Orthorhombic MgCdPtO4 from first principles

MgCdPtO4 was derived from MgZnPtO4 (Imma) by replacing Zn by Cd.

How was it computed?
r2SCAN: meta-GGA DFT, gave the structure
HSE06: hybrid DFT, at the r2SCAN geometry
PBEsol: plane-wave DFT, relaxed for itself

Computing times, on virtual CPUs of a shared AMD EPYC server
Method | k-points | One run
r2SCAN | 6×6×6 | 82 s on 1 CPU
PBEsol | 6×6×6 | 48 s on 1 CPU
r2SCAN+D3(BJ)-ATM | 6×6×6 | 53 s on 1 CPU
HSE06 | 4×4×4 | 78 s on 2 CPUs
One run is the wall time to compute the 14-atom cell from scratch, at fixed geometry with those k-points, plus any analysis of its bands, orbitals and charges, which differs between methods.

Spin-orbit coupling is left out of the properties listed below, though the crystal holds Pt.

Where are the atoms?
The crystal is orthorhombic (Imma). Its primitive cell in POSCAR format:
MgCdPtO4
1.0
-3.0498 3.1558 4.4211
3.0498 -3.1558 4.4211
3.0498 3.1558 -4.4211
O Mg Cd Pt
8 2 2 2
Direct
0.7632 0.2282 0.535
0.2368 0.7718 0.465
0.1932 0.2282 0.965
0.8068 0.7718 0.035
0.7594 0.2213 0.9619
0.2406 0.7787 0.0381
0.7594 0.7975 0.5381
0.2406 0.2025 0.4619
0 0.5 0
0 0 0.5
0.3959 0.6459 0.75
0.6041 0.3541 0.25
0.5 0 0.5
0 0 0

What does the calculation predict?
Band gap (eV): r2SCAN gives 1.37, HSE06 gives 2.67, PBEsol gives 0.92
Formation energy (eV/atom): r2SCAN gives −1.534, PBEsol gives −1.399
Volume per atom (Å³): r2SCAN gives 12.16, PBEsol gives 12.10
Mean static permittivity: r2SCAN gives 9.4
Bulk modulus (GPa): PBEsol gives 145
Harmonic-mean electron mass (m_e): r2SCAN gives 0.461, PBEsol gives 0.461

In r2SCAN the gap is direct; the valence edge is mainly O p and Pt d.

What is known of its stability?
At 0 K, r2SCAN finds no imaginary vibration at the zone centre.